Orthorhombic SnSi5Ge6 from first principles

The starting structure is that of SiGe (F-43m), with 1/6 of the Si replaced by Sn in one ordered arrangement.

GPAW relaxed the cell in PBEsol, with GPAW's PBE PAW data sets, plane waves to 550 eV, Gaussian smearing of 0.02 eV. That geometry also served for the hybrid PBE0@PBE (GPAW) and GLLB-SC (GPAW). A copy was also relaxed with the machine-learned potential SevenNet-0.

Computing times, on virtual CPUs of a shared server
Method | k-points | One run
PBEsol (GPAW) | 7×2×5 | 3.3 min on 2 CPUs
GLLB-SC (GPAW) | 7×2×5 | 1.9 min on 2 CPUs
PBE0@PBE (GPAW) | 4×1×3 | 81 s on 2 CPUs
SevenNet-0 | n/a | under 1 s on 1 CPU
One run is the wall time to compute the 12-atom cell from scratch, at fixed geometry with those k-points, plus any analysis of its bands, orbitals and charges, which differs between methods.

The PBE0@PBE k-mesh misses a band edge, which was reached by a step of 0.11 eV along the PBEsol bands. In GLLB-SC, the conduction edge lies off the points of symmetry and was only roughly located, which at times puts the electron mass 10% or more off.

The crystal is orthorhombic (Pmm2). Its primitive cell in POSCAR format:
SnSi5Ge6
1.0
0 0 3.9893
11.9954 0 0
0 5.6319 0
Si Ge Sn
5 6 1
Direct
0 0.1742 0.9991
0 0.8258 0.9991
0.5 0.6609 0.5013
0 0.5 0.0025
0.5 0.3391 0.5013
0.5 0.1804 0.7586
0 0 0.2113
0.5 0.8196 0.7586
0 0.6638 0.2565
0.5 0.5 0.7557
0 0.3362 0.2565
0.5 0 0.4996

Si has 4 Ge at 2.39 to 2.43 Å; Sn has 4 Ge at 2.57 to 2.61 Å.

Property | Method and value
Band gap (eV) | PBEsol gives 0.15, PBE0@PBE gives 1.40, GLLB-SC gives 0.48
Formation energy (eV/atom) | PBEsol gives 0.046, SevenNet-0 gives 0.010
Volume per atom (Å³) | PBEsol gives 22.46, SevenNet-0 gives 22.90
Bulk modulus (GPa) | SevenNet-0 gives 67
Harmonic-mean electron mass (m_e) | GLLB-SC gives 0.272
Harmonic-mean hole mass (m_e) | GLLB-SC gives 0.16

At 0 K, SevenNet-0 finds no imaginary vibration in a supercell of 48 atoms. In PBEsol it is unstable against its elements.